Relaxed structures: Ag2P2Te3S3

In Ag2P2Te3S3, every Ag atom was replaced by Li or Na. Each began in the structure of Ag2P2Te3S3, and the atoms and the lattice relaxed within its symmetry.

Na2P2Te3S3 (Cm), held on the lattice of Ag2P2Te3S3, relaxed in PBE (VASP):
{"group": "Cm", "cell": {"a": 12.034, "b": 7.367, "c": 7.99, "beta": 126.09}, "sites": [["Na", "4b", 0.0178, 0.2599, 0.9839], ["P", "2a", 0.1438, 0.5, 0.7011], ["P", "2a", 0.3525, 0, 0.3274], ["S", "2a", 0.2043, 0.5, 0.9935], ["S", "4b", 0.4971, 0.2116, 0.5193], ["Te", "2a", 0.168, 0, 0.3635], ["Te", "2a", 0.2889, 0, 0.9753], ["Te", "2a", 0.3127, 0.5, 0.6328]]}
